Relaxed structures: ZrCo2P2

The outermost plane of Co on both faces of a (100) film of ZrCo2P2 was replaced by Mn, Ni or Cu. The film has 20 atoms in its cell. They relaxed, at the in-plane lattice that an earlier step gave it.

A (100) film of ZrCo2P2, about 7 Å thick (on the ordered crystal's own axes), spin-polarized, relaxed in PBEsol:
20
Lattice="9.2838 0 0 0 3.6582 0 0 0 18.4873" pbc="T T F"
P 1.15 1.829 6.33
P 8.134 1.829 6.33
Co 2.162 0 6.63
Co 7.122 0 6.63
Zr 4.642 1.829 6.773
Zr 0 0 8.326
P 3.488 0 8.293
P 5.796 0 8.293
Co 2.261 1.829 8.352
Co 7.023 1.829 8.352
Co 2.381 0 10.135
Co 6.903 0 10.135
P 1.154 1.829 10.194
Zr 4.642 1.829 10.161
P 8.13 1.829 10.194
Zr 0 0 11.714
Co 2.48 1.829 11.858
Co 6.804 1.829 11.858
P 3.492 0 12.158
P 5.792 0 12.158

A (100) film of ZrCo2P2, about 7 Å thick (on the ordered crystal's own axes), spin-polarized, relaxed in r2SCAN (doubtful):
20
Lattice="9.2838 0 0 0 3.6582 0 0 0 18.4873" pbc="T T F"
P 1.132 1.829 6.352
P 8.152 1.829 6.352
Co 2.258 0 6.51
Co 7.026 0 6.51
Zr 4.642 1.829 6.729
Zr 0 0 8.334
P 3.471 0 8.289
P 5.813 0 8.289
Co 2.24 1.829 8.326
Co 7.044 1.829 8.326
Co 2.402 0 10.161
Co 6.882 0 10.161
P 1.171 1.829 10.198
Zr 4.642 1.829 10.153
P 8.113 1.829 10.198
Zr 0 0 11.758
Co 2.384 1.829 11.977
Co 6.9 1.829 11.977
P 3.51 0 12.135
P 5.773 0 12.135

A (100) film of ZrCo2P2, about 7 Å thick (on the ordered crystal's own axes), with Mn for the outermost Co, spin-polarized, relaxed in PBEsol:
20
Lattice="9.2838 0 0 0 3.6582 0 0 0 18.8278" pbc="T T F"
P 1.125 1.829 6.543
P 8.159 1.829 6.543
Mn 2.357 0 6.619
Mn 6.926 0 6.619
Zr 4.642 1.829 6.927
Zr 0 0 8.494
P 3.49 0 8.501
P 5.794 0 8.501
Co 2.247 1.829 8.494
Co 7.036 1.829 8.494
Co 2.394 0 10.334
Co 6.889 0 10.334
P 1.152 1.829 10.326
Zr 4.642 1.829 10.334
P 8.132 1.829 10.326
Zr 0 0 11.9
Mn 2.284 1.829 12.208
Mn 6.999 1.829 12.208
P 3.517 0 12.284
P 5.767 0 12.284

A (100) film of ZrCo2P2, about 7 Å thick (on the ordered crystal's own axes), with Mn for the outermost Co, spin-polarized, relaxed in r2SCAN (doubtful):
20
Lattice="9.2838 0 0 0 3.6582 0 0 0 18.8278" pbc="T T F"
Mn 2.429 0 6.353
Mn 6.855 0 6.353
P 1.101 1.829 6.573
P 8.183 1.829 6.573
Zr 4.642 1.829 6.87
Zr 0 0 8.506
P 3.484 0 8.481
P 5.799 0 8.481
Co 2.268 1.829 8.496
Co 7.016 1.829 8.496
Co 2.374 0 10.332
Co 6.91 0 10.332
P 1.157 1.829 10.347
Zr 4.642 1.829 10.321
P 8.126 1.829 10.347
Zr 0 0 11.958
P 3.541 0 12.255
P 5.742 0 12.255
Mn 2.213 1.829 12.475
Mn 7.071 1.829 12.475

A (100) film of ZrCo2P2, about 7 Å thick (on the ordered crystal's own axes), with Ni for the outermost Co, relaxed in PBEsol:
20
Lattice="9.2838 0 0 0 3.6582 0 0 0 18.8278" pbc="T T F"
P 1.11 1.829 6.512
P 8.174 1.829 6.512
Ni 2.164 0 6.773
Ni 7.12 0 6.773
Zr 4.642 1.829 6.956
P 3.492 0 8.461
P 5.792 0 8.461
Co 2.241 1.829 8.515
Co 7.043 1.829 8.515
Zr 0 0 8.56
Co 2.401 0 10.312
Co 6.883 0 10.312
Zr 4.642 1.829 10.268
P 1.15 1.829 10.367
P 8.134 1.829 10.367
Zr 0 0 11.871
Ni 2.478 1.829 12.055
Ni 6.806 1.829 12.055
P 3.532 0 12.316
P 5.752 0 12.316

A (100) film of ZrCo2P2, about 7 Å thick (on the ordered crystal's own axes), with Ni for the outermost Co, relaxed in r2SCAN:
20
Lattice="9.2838 0 0 0 3.6582 0 0 0 18.8278" pbc="T T F"
P 1.108 1.829 6.478
P 8.176 1.829 6.478
Ni 2.152 0 6.77
Ni 7.132 0 6.77
Zr 4.642 1.829 6.934
P 3.487 0 8.446
P 5.796 0 8.446
Co 2.229 1.829 8.518
Co 7.054 1.829 8.518
Zr 0 0 8.558
Co 2.412 0 10.31
Co 6.871 0 10.31
Zr 4.642 1.829 10.27
P 1.155 1.829 10.382
P 8.129 1.829 10.382
Zr 0 0 11.893
Ni 2.49 1.829 12.058
Ni 6.794 1.829 12.058
P 3.534 0 12.35
P 5.75 0 12.35

A (100) film of ZrCo2P2, about 7 Å thick (on the ordered crystal's own axes), with Cu for the outermost Co, relaxed in PBEsol:
20
Lattice="9.2838 0 0 0 3.6582 0 0 0 18.8278" pbc="T T F"
Cu 2.359 0 6.549
Cu 6.925 0 6.549
P 1.117 1.829 6.551
P 8.167 1.829 6.551
Zr 4.642 1.829 6.913
Zr 0 0 8.468
P 3.497 0 8.486
P 5.787 0 8.486
Co 2.289 1.829 8.509
Co 6.995 1.829 8.509
Co 2.353 0 10.318
Co 6.931 0 10.318
P 1.145 1.829 10.341
P 8.139 1.829 10.341
Zr 4.642 1.829 10.359
Zr 0 0 11.915
P 3.525 0 12.276
P 5.759 0 12.276
Cu 2.283 1.829 12.279
Cu 7.001 1.829 12.279

A (100) film of ZrCo2P2, about 7 Å thick (on the ordered crystal's own axes), with Cu for the outermost Co, relaxed in r2SCAN:
20
Lattice="9.2838 0 0 0 3.6582 0 0 0 18.8278" pbc="T T F"
Cu 2.365 0 6.509
Cu 6.918 0 6.509
P 1.114 1.829 6.537
P 8.17 1.829 6.537
Zr 4.642 1.829 6.872
Zr 0 0 8.456
P 3.492 0 8.472
P 5.792 0 8.472
Co 2.286 1.829 8.51
Co 6.997 1.829 8.51
Co 2.356 0 10.318
Co 6.928 0 10.318
P 1.15 1.829 10.356
Zr 4.642 1.829 10.371
P 8.134 1.829 10.356
Zr 0 0 11.956
P 3.528 0 12.291
P 5.756 0 12.291
Cu 2.277 1.829 12.319
Cu 7.007 1.829 12.319
